Relaxed structures: Cu3In

Films of Cu3In with (0001) faces were cut to different thicknesses. Each has the bulk's composition, and bare surfaces. The in-plane lattice was held at the bulk's, and all atoms relaxed.

The (0001) surface of Cu3In (P63/mmc), 4.3 Å film, relaxed in r2SCAN (VASP):
8
Lattice="5.4479 0 0 -2.7239 4.718 0 0 0 15.1479" pbc="T T F"
In 2.724 1.573 6.18
Cu 0 1.546 6.574
Cu -1.385 3.945 6.574
Cu 1.385 3.945 6.574
Cu 1.339 0.773 8.574
Cu 4.109 0.773 8.574
Cu 2.724 3.172 8.574
In 0 3.145 8.968

The (0001) surface of Cu3In (P63/mmc), 4.3 Å film, relaxed in PBEsol (VASP):
8
Lattice="5.4177 0 0 -2.7089 4.6919 0 0 0 15.1479" pbc="T T F"
In 2.709 1.564 6.18
Cu 0 1.548 6.579
Cu -1.369 3.918 6.579
Cu 1.369 3.918 6.579
Cu 1.34 0.774 8.569
Cu 4.077 0.774 8.569
Cu 2.709 3.144 8.569
In 0 3.128 8.968

The (0001) surface of Cu3In (P63/mmc), 6.4 Å film, relaxed in r2SCAN (VASP):
12
Lattice="5.4479 0 0 -2.7239 4.718 0 0 0 17.2958" pbc="T T F"
In 2.724 1.573 6.253
Cu 0 1.486 6.561
Cu -1.437 3.975 6.561
Cu 1.437 3.975 6.561
Cu 1.328 0.767 8.648
Cu 4.12 0.767 8.648
In 0 3.145 8.648
Cu 2.724 3.185 8.648
Cu 0 1.486 10.735
Cu -1.437 3.975 10.735
Cu 1.437 3.975 10.735
In 2.724 1.573 11.043

The (0001) surface of Cu3In (P63/mmc), 6.4 Å film, relaxed in PBEsol (VASP):
12
Lattice="5.4177 0 0 -2.7089 4.6919 0 0 0 17.2958" pbc="T T F"
In 2.709 1.564 6.268
Cu 0 1.485 6.564
Cu -1.422 3.949 6.564
Cu 1.422 3.949 6.564
Cu 1.32 0.762 8.648
Cu 4.097 0.762 8.648
In 0 3.128 8.648
Cu 2.709 3.167 8.648
Cu 0 1.485 10.732
Cu -1.422 3.949 10.732
Cu 1.422 3.949 10.732
In 2.709 1.564 11.028

The (0001) surface of Cu3In (P63/mmc), 8.6 Å film, relaxed in r2SCAN (VASP):
16
Lattice="5.4479 0 0 -2.7239 4.718 0 0 0 19.4437" pbc="T T F"
In 2.724 1.573 6.186
Cu 0 1.512 6.53
Cu -1.414 3.962 6.53
Cu 1.414 3.962 6.53
Cu 1.294 0.747 8.61
Cu 4.154 0.747 8.61
Cu 2.724 3.224 8.61
In 0 3.145 8.69
Cu 0 1.494 10.834
In 2.724 1.573 10.754
Cu -1.43 3.971 10.834
Cu 1.43 3.971 10.834
Cu 1.31 0.756 12.914
Cu 4.138 0.756 12.914
Cu 2.724 3.206 12.914
In 0 3.145 13.257

The (0001) surface of Cu3In (P63/mmc), 8.6 Å film, relaxed in PBEsol (VASP):
16
Lattice="5.4177 0 0 -2.7089 4.6919 0 0 0 19.4437" pbc="T T F"
In 2.709 1.564 6.217
Cu 0 1.509 6.545
Cu -1.402 3.938 6.545
Cu 1.402 3.938 6.545
Cu 1.29 0.745 8.62
Cu 4.128 0.745 8.62
Cu 2.709 3.202 8.62
In 0 3.128 8.692
Cu 0 1.49 10.824
In 2.709 1.564 10.752
Cu -1.419 3.947 10.824
Cu 1.419 3.947 10.824
Cu 1.307 0.754 12.899
Cu 4.111 0.754 12.899
Cu 2.709 3.183 12.899
In 0 3.128 13.226

The (0001) surface of Cu3In (P63/mmc), 10.7 Å film, relaxed in r2SCAN (VASP):
20
Lattice="5.4479 0 0 -2.7239 4.718 0 0 0 21.5915" pbc="T T F"
In 2.724 1.573 6.204
Cu 0 1.503 6.532
Cu -1.423 3.967 6.532
Cu 1.423 3.967 6.532
Cu 1.302 0.752 8.62
Cu 4.146 0.752 8.62
Cu 2.724 3.215 8.62
In 0 3.145 8.674
Cu 0 1.46 10.796
In 2.724 1.573 10.796
Cu -1.46 3.988 10.796
Cu 1.46 3.988 10.796
In 0 3.145 12.918
Cu 1.302 0.752 12.972
Cu 4.146 0.752 12.972
Cu 2.724 3.215 12.972
Cu 0 1.503 15.059
Cu -1.423 3.967 15.059
Cu 1.423 3.967 15.059
In 2.724 1.573 15.387

The (0001) surface of Cu3In (P63/mmc), 10.7 Å film, relaxed in PBEsol (VASP):
20
Lattice="5.4177 0 0 -2.7089 4.6919 0 0 0 21.5915" pbc="T T F"
In 2.709 1.564 6.233
Cu 0 1.504 6.547
Cu -1.407 3.94 6.547
Cu 1.407 3.94 6.547
Cu 1.298 0.749 8.627
Cu 4.12 0.749 8.627
Cu 2.709 3.193 8.627
In 0 3.128 8.685
Cu 0 1.455 10.796
In 2.709 1.564 10.796
Cu -1.449 3.964 10.796
Cu 1.449 3.964 10.796
In 0 3.128 12.907
Cu 1.298 0.749 12.965
Cu 4.12 0.749 12.965
Cu 2.709 3.193 12.965
Cu 0 1.504 15.044
Cu -1.407 3.94 15.044
Cu 1.407 3.94 15.044
In 2.709 1.564 15.359
